Relaxed structures: Ag2Cr2O7

In Ag2Cr2O7, one Cr atom in 6 was replaced by V or Nb. All runs used one cell of 33 atoms, in which the atoms and the lattice relaxed.

Ag2Cr2O7 (C2/m), relaxed in r2SCAN+rVV10:
{"group": "C2/m", "cell": {"a": 7.294, "b": 8.905, "c": 4.855, "beta": 102.2}, "sites": [["Ag", "4g", 0, 0.3008, 0], ["Cr", "4i", 0.2187, 0, 0.413], ["O", "2c", 0, 0, 0.5], ["O", "4i", 0.1221, 0.5, 0.297], ["O", "8j", 0.2355, 0.1498, 0.2274]]}

V substituting for Cr in Ag2Cr2O7 (C2/m), 1 in 6, spin-polarized, relaxed in r2SCAN:
33
Lattice="6.1391 0 4.7833 4.927 -4.508 -4.7053 4.927 4.508 -4.7053" pbc="T T T"
V 10.968 0 -7.469
O 9.196 0 -7.166
Cr 7.549 0 -6.705
O 11.771 0 -5.95
O 7.238 -1.332 -5.825
O 7.238 1.332 -5.825
Ag 4.996 -1.791 -4.711
Ag 4.996 1.791 -4.711
Ag 8.58 -2.747 -4.647
Ag 8.58 2.747 -4.647
O 6.434 -3.127 -3.637
O 6.434 3.127 -3.637
O 9.979 -1.327 -3.521
O 9.979 1.327 -3.521
O 5.478 0 -3.284
O 12.781 0 -3.285
Cr 9.67 0 -2.645
O 7.984 0 -2.204
Cr 6.282 0 -1.871
O 3.216 0 -1.495
O 10.541 0 -1.258
O 9.67 -3.174 -0.975
O 5.927 -1.335 -1.004
O 5.927 1.335 -1.004
O 9.67 3.174 -0.975
Ag 7.4 -2.751 -0.041
Ag 7.4 2.751 -0.041
O 8.68 -1.335 1.07
O 8.68 1.335 1.07
O 4.242 0 1.46
Cr 8.417 0 1.967
O 6.77 0 2.496
Cr 5.075 0 2.857

V substituting for Cr in Ag2Cr2O7 (C2/m), 1 in 6, spin-polarized, relaxed in PBEsol (doubtful):
33
Lattice="6.0474 0 4.6997 4.9626 -4.4699 -4.7632 4.9626 4.4699 -4.7632" pbc="T T T"
V 11.004 0 -7.617
O 9.25 0 -7.27
Cr 7.612 0 -6.787
O 11.83 0 -6.111
O 7.308 -1.338 -5.899
O 7.308 1.338 -5.899
Ag 5.061 -1.747 -4.803
Ag 5.061 1.747 -4.803
Ag 8.588 -2.74 -4.744
Ag 8.588 2.74 -4.744
O 6.417 -3.084 -3.741
O 9.917 -1.333 -3.653
O 9.917 1.333 -3.653
O 6.417 3.084 -3.741
O 5.442 0 -3.351
O 12.732 0 -3.445
Cr 9.628 0 -2.769
O 7.96 0 -2.3
Cr 6.267 0 -1.937
O 3.237 0 -1.491
O 10.531 0 -1.384
O 9.67 -3.13 -1.092
O 5.935 -1.342 -1.062
O 5.935 1.342 -1.062
O 9.67 3.13 -1.092
Ag 7.389 -2.736 -0.137
Ag 7.389 2.736 -0.137
O 8.603 -1.34 0.971
O 8.603 1.34 0.971
O 4.162 0 1.389
Cr 8.346 0 1.869
O 6.7 0 2.393
Cr 5.022 0 2.788

V substituting for Cr in Ag2Cr2O7 (C2/m), 1 in 6, spin-polarized, relaxed in r2SCAN+rVV10:
33
Lattice="6.1303 0 4.817 4.8455 -4.4392 -4.643 4.8455 4.4392 -4.643" pbc="T T T"
V 10.83 0 -7.332
O 9.053 0 -7.078
Cr 7.405 0 -6.621
O 11.609 0 -5.807
O 7.093 -1.334 -5.743
O 7.093 1.334 -5.743
Ag 8.483 -2.672 -4.556
Ag 4.889 -1.797 -4.629
Ag 4.889 1.797 -4.629
Ag 8.483 2.672 -4.556
O 6.394 -3.057 -3.556
O 6.394 3.057 -3.556
O 9.915 -1.331 -3.411
O 9.915 1.331 -3.411
O 5.409 0 -3.244
O 12.632 0 -3.166
Cr 9.594 0 -2.539
O 7.901 0 -2.125
Cr 6.194 0 -1.824
O 3.188 0 -1.442
O 10.445 0 -1.146
O 5.825 -1.336 -0.961
O 5.825 1.336 -0.961
O 9.536 -3.105 -0.905
O 9.536 3.105 -0.905
Ag 7.328 -2.681 0.029
Ag 7.328 2.681 0.029
O 8.667 -1.336 1.151
O 8.667 1.336 1.151
O 4.232 0 1.459
Cr 8.394 0 2.046
O 6.741 0 2.553
Cr 5.039 0 2.87

Nb substituting for Cr in Ag2Cr2O7 (C2/m), 1 in 6, relaxed in r2SCAN:
33
Lattice="6.0416 0 5.0029 4.7837 -4.4874 -4.8589 4.7837 4.4874 -4.8589" pbc="T T T"
Nb 10.935 0 -7.72
O 9.014 0 -7.571
Cr 7.388 0 -7.017
O 7.107 -1.327 -6.128
O 7.107 1.327 -6.128
O 11.406 0 -5.93
Ag 4.915 -1.719 -4.864
Ag 4.915 1.719 -4.864
Ag 8.434 -2.739 -4.849
Ag 8.434 2.739 -4.849
O 6.447 -2.935 -3.802
O 6.447 2.935 -3.802
O 9.715 -1.331 -3.508
O 9.715 1.331 -3.508
O 5.271 0 -3.267
O 12.463 0 -3.33
Cr 9.43 0 -2.63
O 7.753 0 -2.138
Cr 6.051 0 -1.849
O 2.914 0 -1.555
O 10.317 0 -1.252
O 5.686 -1.345 -0.975
O 5.686 1.345 -0.975
O 9.526 -3.17 -0.926
O 9.526 3.17 -0.926
Ag 7.236 -2.718 0.077
Ag 7.236 2.718 0.077
O 8.551 -1.334 1.157
O 8.551 1.334 1.157
O 3.771 0 1.803
Cr 8.192 0 2.022
O 6.463 0 2.264
Cr 4.903 0 3.006

Nb substituting for Cr in Ag2Cr2O7 (C2/m), 1 in 6, relaxed in PBEsol:
33
Lattice="5.9423 0 4.9084 4.8108 -4.4675 -4.8948 4.8108 4.4675 -4.8948" pbc="T T T"
Nb 10.981 0 -7.848
O 9.07 0 -7.66
Cr 7.454 0 -7.082
O 7.177 -1.33 -6.187
O 7.177 1.33 -6.187
O 11.425 0 -6.041
Ag 4.987 -1.679 -4.952
Ag 4.987 1.679 -4.952
Ag 8.455 -2.747 -4.935
Ag 8.455 2.747 -4.935
O 6.43 -2.912 -3.906
O 6.43 2.912 -3.906
O 9.657 -1.336 -3.626
O 9.657 1.336 -3.626
O 12.399 0 -3.48
O 5.224 0 -3.332
Cr 9.378 0 -2.744
O 7.713 0 -2.246
Cr 6.022 0 -1.911
O 2.971 0 -1.557
O 10.276 0 -1.352
O 9.492 -3.142 -0.986
O 5.681 -1.353 -1.024
O 5.681 1.353 -1.024
O 9.492 3.142 -0.986
Ag 7.184 -2.72 -0.008
Ag 7.184 2.72 -0.008
O 8.415 -1.339 1.059
O 8.415 1.339 1.059
O 3.689 0 1.766
Cr 8.094 0 1.94
O 6.383 0 2.247
Cr 4.828 0 2.979

Nb substituting for Cr in Ag2Cr2O7 (C2/m), 1 in 6, relaxed in r2SCAN+rVV10:
33
Lattice="6.0547 0 5.0591 4.704 -4.3938 -4.8046 4.704 4.3938 -4.8046" pbc="T T T"
Nb 10.792 0 -7.573
O 8.868 0 -7.484
Cr 7.238 0 -6.939
O 6.953 -1.33 -6.052
O 6.953 1.33 -6.052
O 11.238 0 -5.786
Ag 8.337 -2.655 -4.758
Ag 4.815 -1.713 -4.791
Ag 4.815 1.713 -4.791
Ag 8.337 2.655 -4.758
O 6.394 -2.83 -3.694
O 6.394 2.83 -3.694
O 9.671 -1.336 -3.409
O 9.671 1.336 -3.409
O 5.202 0 -3.23
O 12.336 0 -3.198
Cr 9.375 0 -2.536
O 7.69 0 -2.081
Cr 5.986 0 -1.815
O 2.853 0 -1.485
O 10.234 0 -1.146
O 5.617 -1.346 -0.941
O 5.617 1.346 -0.941
O 9.428 -3.078 -0.845
O 9.428 3.078 -0.845
Ag 7.196 -2.631 0.156
Ag 7.196 2.631 0.156
O 8.577 -1.333 1.266
O 8.577 1.333 1.266
O 3.758 0 1.83
Cr 8.191 0 2.124
O 6.452 0 2.288
Cr 4.892 0 3.03
